Relaxed structures: ZnS

In ZnS, one Zn atom in 16 was replaced by Ti, Re or Ir. All runs used one cell of 32 atoms, in which the atoms and the lattice relaxed.

ZnS (F-43m), relaxed in vdW-DF2 (VASP):
{"group": "F-43m", "cell": {"a": 5.569}, "sites": [["S", "4c", 0.25, 0.25, 0.25], ["Zn", "4a", 0, 0, 0]]}

Ti substituting for Zn in ZnS (F-43m), 1 in 16, spin-polarized, relaxed in r2SCAN (VASP):
{"group": "I-43m", "cell": {"a": 10.818}, "sites": [["S", "8c", 0.13, 0.13, 0.87], ["S", "24g", 0.124, 0.124, 0.3744], ["Ti", "2a", 0, 0, 0], ["Zn", "6b", 0, 0, 0.5], ["Zn", "24g", 0.0006, 0.2518, 0.7482]]}

Ti substituting for Zn in ZnS (F-43m), 1 in 16, spin-polarized, relaxed in PBEsol (GPAW):
{"group": "I-43m", "cell": {"a": 10.751}, "sites": [["S", "8c", 0.1285, 0.1285, 0.8715], ["S", "24g", 0.1242, 0.1242, 0.3745], ["Ti", "2a", 0, 0, 0], ["Zn", "6b", 0, 0, 0.5], ["Zn", "24g", 0.0004, 0.2517, 0.7483]]}

Ti substituting for Zn in ZnS (F-43m), 1 in 16, spin-polarized, relaxed in vdW-DF2 (VASP):
{"group": "I-43m", "cell": {"a": 11.181}, "sites": [["S", "8c", 0.1276, 0.1276, 0.8724], ["S", "24g", 0.1244, 0.1244, 0.3747], ["Ti", "2a", 0, 0, 0], ["Zn", "6b", 0, 0, 0.5], ["Zn", "24g", 0.0005, 0.2516, 0.7484]]}

Re substituting for Zn in ZnS (F-43m), 1 in 16, spin-polarized, relaxed in r2SCAN (VASP):
{"group": "I-43m", "cell": {"a": 10.777}, "sites": [["Re", "2a", 0, 0, 0], ["S", "8c", 0.1239, 0.1239, 0.8761], ["S", "24g", 0.1247, 0.1247, 0.3745], ["Zn", "6b", 0, 0, 0.5], ["Zn", "24g", 0.0004, 0.2506, 0.7494]]}

Re substituting for Zn in ZnS (F-43m), 1 in 16, spin-polarized, relaxed in PBEsol (GPAW):
{"group": "I-43m", "cell": {"a": 10.718}, "sites": [["Re", "2a", 0, 0, 0], ["S", "8c", 0.1227, 0.1227, 0.8773], ["S", "24g", 0.1248, 0.1248, 0.3744], ["Zn", "6b", 0, 0, 0.5], ["Zn", "24g", 0.0006, 0.2505, 0.7495]]}

Re substituting for Zn in ZnS (F-43m), 1 in 16, spin-polarized, relaxed in vdW-DF2 (VASP) (doubtful):
{"group": "I-43m", "cell": {"a": 11.188}, "sites": [["Re", "2a", 0, 0, 0], ["S", "8c", 0.1212, 0.1212, 0.8788], ["S", "24g", 0.1251, 0.1251, 0.3749], ["Zn", "6b", 0, 0, 0.5], ["Zn", "24g", 0.0008, 0.2512, 0.2512]]}

Ir substituting for Zn in ZnS (F-43m), 1 in 16, spin-polarized, relaxed in r2SCAN (VASP):
{"group": "I-43m", "cell": {"a": 10.779}, "sites": [["Ir", "2a", 0, 0, 0], ["S", "8c", 0.1264, 0.1264, 0.8736], ["S", "24g", 0.1247, 0.1247, 0.3747], ["Zn", "6b", 0, 0, 0.5], ["Zn", "24g", 0.0001, 0.2505, 0.7495]]}

Ir substituting for Zn in ZnS (F-43m), 1 in 16, spin-polarized, relaxed in PBEsol (GPAW):
{"group": "I-43m", "cell": {"a": 10.717}, "sites": [["Ir", "2a", 0, 0, 0], ["S", "8c", 0.1252, 0.1252, 0.8748], ["S", "24g", 0.1247, 0.1247, 0.3746], ["Zn", "6b", 0, 0, 0.5], ["Zn", "24g", 0.0003, 0.2503, 0.7497]]}

Ir substituting for Zn in ZnS (F-43m), 1 in 16, spin-polarized, relaxed in vdW-DF2 (VASP):
{"group": "I-43m", "cell": {"a": 11.156}, "sites": [["Ir", "2a", 0, 0, 0], ["S", "8c", 0.1263, 0.1263, 0.8737], ["S", "24g", 0.1246, 0.1246, 0.3746], ["Zn", "6b", 0, 0, 0.5], ["Zn", "24g", 0.0001, 0.2507, 0.7493]]}
